Relaxed structures: IrTe2

Biaxial strain was applied to IrTe2 in the (11-20) plane. Positive strain is tensile. The atoms and the rest of the lattice relaxed, so that the only stress is the imposed one.

IrTe2 (P-3m1), relaxed in r2SCAN+D3(BJ) (VASP):
{"group": "P-3m1", "cell": {"a": 3.938, "c": 5.409}, "sites": [["Ir", "1a", 0, 0, 0], ["Te", "2d", "1/3", "2/3", 0.747]]}

IrTe2 (P-3m1), relaxed in rev-vdW-DF2 (CP2K):
{"group": "P-3m1", "cell": {"a": 3.994, "c": 5.584}, "sites": [["Ir", "1a", 0, 0, 0], ["Te", "2d", "1/3", "2/3", 0.7475]]}

IrTe2 (P-3m1), -1.5% biaxial strain in the (11-20) plane, relaxed in r2SCAN+D3(BJ) (VASP):
{"group": "C2/m", "cell": {"a": 6.719, "b": 3.986, "c": 5.328, "beta": 90.0}, "sites": [["Ir", "2a", 0, 0, 0], ["Te", "4i", 0.1626, 0.5, 0.256]]}

IrTe2 (P-3m1), -1.5% biaxial strain in the (11-20) plane, relaxed in PBE+D3(BJ) (VASP):
{"group": "C2/m", "cell": {"a": 6.72, "b": 3.989, "c": 5.211, "beta": 90.0}, "sites": [["Ir", "2a", 0, 0, 0], ["Te", "4i", 0.1629, 0.5, 0.2623]]}

IrTe2 (P-3m1), -1.5% biaxial strain in the (11-20) plane, relaxed in rev-vdW-DF2 (CP2K):
{"group": "C2/m", "cell": {"a": 6.815, "b": 4.041, "c": 5.5, "beta": 90.0}, "sites": [["Ir", "2a", 0, 0, 0], ["Te", "4i", 0.1628, 0.5, 0.2554]]}

IrTe2 (P-3m1), -0.75% biaxial strain in the (11-20) plane, relaxed in r2SCAN+D3(BJ) (VASP):
{"group": "C2/m", "cell": {"a": 6.77, "b": 3.962, "c": 5.368, "beta": 90.0}, "sites": [["Ir", "2a", 0, 0, 0], ["Te", "4i", 0.1646, 0.5, 0.2545]]}

IrTe2 (P-3m1), -0.75% biaxial strain in the (11-20) plane, relaxed in PBE+D3(BJ) (VASP):
{"group": "C2/m", "cell": {"a": 6.771, "b": 3.963, "c": 5.251, "beta": 90.0}, "sites": [["Ir", "2a", 0, 0, 0], ["Te", "4i", 0.1648, 0.5, 0.2611]]}

IrTe2 (P-3m1), -0.75% biaxial strain in the (11-20) plane, relaxed in rev-vdW-DF2 (CP2K):
{"group": "C2/m", "cell": {"a": 6.867, "b": 4.018, "c": 5.542, "beta": 90.0}, "sites": [["Ir", "2a", 0, 0, 0], ["Te", "4i", 0.1647, 0.5, 0.254]]}

IrTe2 (P-3m1), +0.75% biaxial strain in the (11-20) plane, relaxed in r2SCAN+D3(BJ) (VASP):
{"group": "C2/m", "cell": {"a": 6.873, "b": 3.915, "c": 5.449, "beta": 90.0}, "sites": [["Ir", "2a", 0, 0, 0], ["Te", "4i", 0.1688, 0.5, 0.2512]]}

IrTe2 (P-3m1), +0.75% biaxial strain in the (11-20) plane, relaxed in PBE+D3(BJ) (VASP):
{"group": "C2/m", "cell": {"a": 6.874, "b": 3.913, "c": 5.33, "beta": 90.0}, "sites": [["Ir", "2a", 0, 0, 0], ["Te", "4i", 0.1687, 0.5, 0.2584]]}

IrTe2 (P-3m1), +0.75% biaxial strain in the (11-20) plane, relaxed in rev-vdW-DF2 (CP2K):
{"group": "C2/m", "cell": {"a": 6.97, "b": 3.971, "c": 5.626, "beta": 90.0}, "sites": [["Ir", "2a", 0, 0, 0], ["Te", "4i", 0.1687, 0.5, 0.2508]]}

IrTe2 (P-3m1), +1.5% biaxial strain in the (11-20) plane, relaxed in r2SCAN+D3(BJ) (VASP):
{"group": "C2/m", "cell": {"a": 6.924, "b": 3.891, "c": 5.49, "beta": 90.0}, "sites": [["Ir", "2a", 0, 0, 0], ["Te", "4i", 0.171, 0.5, 0.2494]]}

IrTe2 (P-3m1), +1.5% biaxial strain in the (11-20) plane, relaxed in PBE+D3(BJ) (VASP):
{"group": "C2/m", "cell": {"a": 6.925, "b": 3.888, "c": 5.37, "beta": 90.0}, "sites": [["Ir", "2a", 0, 0, 0], ["Te", "4i", 0.1709, 0.5, 0.2569]]}

IrTe2 (P-3m1), +1.5% biaxial strain in the (11-20) plane, relaxed in rev-vdW-DF2 (CP2K):
{"group": "C2/m", "cell": {"a": 7.022, "b": 3.948, "c": 5.668, "beta": 90.0}, "sites": [["Ir", "2a", 0, 0, 0], ["Te", "4i", 0.1707, 0.5, 0.2491]]}

IrTe2 (P-3m1), +1.5% biaxial strain in the (11-20) plane, other dimensions held, relaxed in r2SCAN+D3(BJ) (VASP):
{"group": "C2/m", "cell": {"a": 6.924, "b": 3.938, "c": 5.49, "beta": 90.0}, "sites": [["Ir", "2a", 0, 0, 0], ["Te", "4i", 0.1691, 0.5, 0.2473]]}

IrTe2 (P-3m1), +1.5% biaxial strain in the (11-20) plane, other dimensions held, relaxed in PBE+D3(BJ) (VASP):
{"group": "C2/m", "cell": {"a": 6.925, "b": 3.939, "c": 5.37, "beta": 90.0}, "sites": [["Ir", "2a", 0, 0, 0], ["Te", "4i", 0.1689, 0.5, 0.2548]]}

IrTe2 (P-3m1), +1.5% biaxial strain in the (11-20) plane, other dimensions held, relaxed in rev-vdW-DF2 (CP2K):
{"group": "C2/m", "cell": {"a": 7.022, "b": 3.994, "c": 5.668, "beta": 90.0}, "sites": [["Ir", "2a", 0, 0, 0], ["Te", "4i", 0.169, 0.5, 0.2473]]}
